Computed properties of Mn2FePtNi2 (P4mm)

The starting structure is that of NiMn (P4/mmm), with 1/3 of the Ni replaced by Pt and 1/3 of the Mn replaced by Fe in one ordered arrangement.

We optimised the atoms and lattice with plane-wave PBEsol in VASP, keeping the symmetry. We then ran LDA+SOC (VASP) on the result.

Computing times, on virtual CPUs of a shared Intel Xeon server
Method | k-points | One run
PBEsol (VASP) | 15×15×4 | not given
LDA+SOC (VASP) | 15×15×4 | not given
mBEEF (VASP) | 15×15×4 | not given
r2SCAN (Quantum ESPRESSO) | 15×15×4 | 33 min on 16 CPUs
PBEsol+DMFT (w2dynamics) | 18×18×6 | not given
One run is the wall time to compute the 6-atom cell from scratch, at fixed geometry with those k-points, plus any analysis of its bands, orbitals and charges, which differs between methods. DMFT's k-points and times are for primitive cells, which can have fewer atoms, and one run covers its bands and all the iterations of its loop.

The formation energy's elemental references include antiferromagnetic fcc Mn. The anisotropy is the energy with the spins across an axis, as a mean over such directions, less that with them along it. Here that axis is the crystal's main axis of symmetry. It is the spin-orbit part alone, with no dipolar or shape energy, for a perfectly ordered crystal at 0 K, from the magnetic force theorem on a finer k-mesh than the one listed (in the first method, 24×24×7). In tests on 17 metals, PBEsol gave the measured sign for 16, but came within a factor of two for only 10. Bulk Mn2FePtNi2 was computed with parallel spins. At its relaxed geometry under PBEsol, the lower of two antiparallel starts ends within 15 meV per magnetic atom, so the true order is left open.

The crystal is tetragonal (P4mm). Its primitive cell in POSCAR format:
Mn2FePtNi2
1.0
2.7181 0 0
0 2.7181 0
0 0 10.018
Mn Fe Ni Pt
2 1 2 1
Direct
0 0 0.3507
0 0 0.668
0 0 0.9819
0.5 0.5 0.5125
0.5 0.5 0.824
0.5 0.5 0.1629

At 0 K, the machine-learned potential MACE-MPA-0 finds no imaginary vibration in a supercell of 24 atoms.

Method | Formation energy (eV/atom) | Spin moment per atom (μB) | Volume per atom (Å³) | Magnetocrystalline anisotropy (positive for an easy axis), in meV/atom
PBEsol | −0.032 | 1.95 | 12.34 | 0.414
LDA+SOC | n/a | 1.87 | n/a | n/a

It has no band gap in PBEsol, and the states at the Fermi level are mainly Mn d, Ni d and Fe d. In GPAW, PBEsol gives a magnetocrystalline anisotropy (positive for an easy axis) of 0.377 meV/atom. Dynamical mean-field theory (PBEsol+DMFT in w2dynamics; U = 6.6 eV and J = 0.82 eV on Fe d; U = 6 eV and J = 0.76 eV on Mn d; U = 8.5 eV and J = 0.93 eV on Ni d) describes the paramagnet at 600 K. Such results depend on U and J. The paramagnet is a bad metal, in which d electrons of Mn and Fe scatter too strongly to form quasiparticles, so it has no mass enhancement. It has unscreened d moments of up to 3.6 μB.